Relaxed structures: MgTiO3

In MgTiO3, every Ti atom was replaced by Zr or Hf. Each began in the structure of MgTiO3, and the atoms and the lattice relaxed within its symmetry.

MgTiO3 (P4mm), unstable to distortion according to a learned potential, relaxed in r2SCAN (VASP):
{"group": "P4mm", "cell": {"a": 3.694, "c": 4.539}, "sites": [["Mg", "1b", 0.5, 0.5, 0.7871], ["O", "1a", 0, 0, 0.4963], ["O", "2c", 0, 0.5, 0.9801], ["Ti", "1a", 0, 0, 0.1164]]}

MgTiO3 (P4mm), unstable to distortion according to a learned potential, relaxed in MS2 (VASP):
{"group": "P4mm", "cell": {"a": 3.702, "c": 4.492}, "sites": [["Mg", "1b", 0.5, 0.5, 0.7823], ["O", "1a", 0, 0, 0.5035], ["O", "2c", 0, 0.5, 0.9802], ["Ti", "1a", 0, 0, 0.1139]]}

MgTiO3 (P4mm), unstable to distortion according to a learned potential, relaxed in vdW-DF2 (SIESTA):
{"group": "P4mm", "cell": {"a": 3.772, "c": 4.732}, "sites": [["Mg", "1b", 0.5, 0.5, 0.7882], ["O", "1a", 0, 0, 0.4896], ["O", "2c", 0, 0.5, 0.9807], ["Ti", "1a", 0, 0, 0.1208]]}

MgZrO3 (P4mm), unstable to distortion according to a learned potential, relaxed in r2SCAN (VASP):
{"group": "P4mm", "cell": {"a": 3.928, "c": 4.58}, "sites": [["Mg", "1b", 0.5, 0.5, 0.795], ["O", "1a", 0, 0, 0.5227], ["O", "2c", 0, 0.5, 0.9672], ["Zr", "1a", 0, 0, 0.1079]]}

MgZrO3 (P4mm), unstable to distortion according to a learned potential, relaxed in PBEsol (VASP):
{"group": "P4mm", "cell": {"a": 3.933, "c": 4.494}, "sites": [["Mg", "1b", 0.5, 0.5, 0.7899], ["O", "1a", 0, 0, 0.529], ["O", "2c", 0, 0.5, 0.9682], ["Zr", "1a", 0, 0, 0.1047]]}

MgZrO3 (P4mm), unstable to distortion according to a learned potential, relaxed in MS2 (VASP):
{"group": "P4mm", "cell": {"a": 3.906, "c": 4.614}, "sites": [["Mg", "1b", 0.5, 0.5, 0.7923], ["O", "1a", 0, 0, 0.5225], ["O", "2c", 0, 0.5, 0.9668], ["Zr", "1a", 0, 0, 0.1116]]}

MgZrO3 (P4mm), unstable to distortion according to a learned potential, relaxed in vdW-DF2 (SIESTA):
{"group": "P4mm", "cell": {"a": 3.979, "c": 4.857}, "sites": [["Mg", "1b", 0.5, 0.5, 0.7908], ["O", "1a", 0, 0, 0.5135], ["O", "2c", 0, 0.5, 0.9691], ["Zr", "1a", 0, 0, 0.1176]]}

MgHfO3 (P4mm), unstable to distortion according to a learned potential, relaxed in r2SCAN (VASP):
{"group": "P4mm", "cell": {"a": 3.962, "c": 4.309}, "sites": [["Hf", "1a", 0, 0, 0.0885], ["Mg", "1b", 0.5, 0.5, 0.792], ["O", "1a", 0, 0, 0.5318], ["O", "2c", 0, 0.5, 0.9739]]}

MgHfO3 (P4mm), unstable to distortion according to a learned potential, relaxed in PBEsol (VASP):
{"group": "P4mm", "cell": {"a": 3.959, "c": 4.285}, "sites": [["Hf", "1a", 0, 0, 0.0884], ["Mg", "1b", 0.5, 0.5, 0.7868], ["O", "1a", 0, 0, 0.5358], ["O", "2c", 0, 0.5, 0.9745]]}

MgHfO3 (P4mm), unstable to distortion according to a learned potential, relaxed in MS2 (VASP):
{"group": "P4mm", "cell": {"a": 3.936, "c": 4.351}, "sites": [["Hf", "1a", 0, 0, 0.0945], ["Mg", "1b", 0.5, 0.5, 0.7881], ["O", "1a", 0, 0, 0.5319], ["O", "2c", 0, 0.5, 0.9727]]}

MgHfO3 (P4mm), unstable to distortion according to a learned potential, relaxed in vdW-DF2 (SIESTA) (doubtful: it relaxed to a cell whose proportions differ from the given one's by over 8%):
{"group": "P4mm", "cell": {"a": 3.974, "c": 4.687}, "sites": [["Hf", "1a", 0, 0, 0.1098], ["Mg", "1b", 0.5, 0.5, 0.7842], ["O", "1a", 0, 0, 0.5198], ["O", "2c", 0, 0.5, 0.9731]]}

MgZrO3 (P4mm), held on the lattice of MgTiO3, relaxed in r2SCAN (VASP):
{"group": "P4mm", "cell": {"a": 3.694, "c": 4.539}, "sites": [["Mg", "1b", 0.5, 0.5, 0.7604], ["O", "1a", 0, 0, 0.5471], ["O", "2c", 0, 0.5, 0.9627], ["Zr", "1a", 0, 0, 0.1271]]}

MgZrO3 (P4mm), held on the lattice of MgTiO3, relaxed in PBEsol (VASP):
{"group": "P4mm", "cell": {"a": 3.687, "c": 4.496}, "sites": [["Mg", "1b", 0.5, 0.5, 0.7546], ["O", "1a", 0, 0, 0.552], ["O", "2c", 0, 0.5, 0.9631], ["Zr", "1a", 0, 0, 0.1272]]}

MgZrO3 (P4mm), held on the lattice of MgTiO3, relaxed in MS2 (VASP):
{"group": "P4mm", "cell": {"a": 3.702, "c": 4.492}, "sites": [["Mg", "1b", 0.5, 0.5, 0.7586], ["O", "1a", 0, 0, 0.5499], ["O", "2c", 0, 0.5, 0.9626], ["Zr", "1a", 0, 0, 0.1263]]}

MgZrO3 (P4mm), held on the lattice of MgTiO3, relaxed in vdW-DF2 (SIESTA):
{"group": "P4mm", "cell": {"a": 3.772, "c": 4.731}, "sites": [["Mg", "1b", 0.5, 0.5, 0.7601], ["O", "1a", 0, 0, 0.5393], ["O", "2c", 0, 0.5, 0.965], ["Zr", "1a", 0, 0, 0.1305]]}
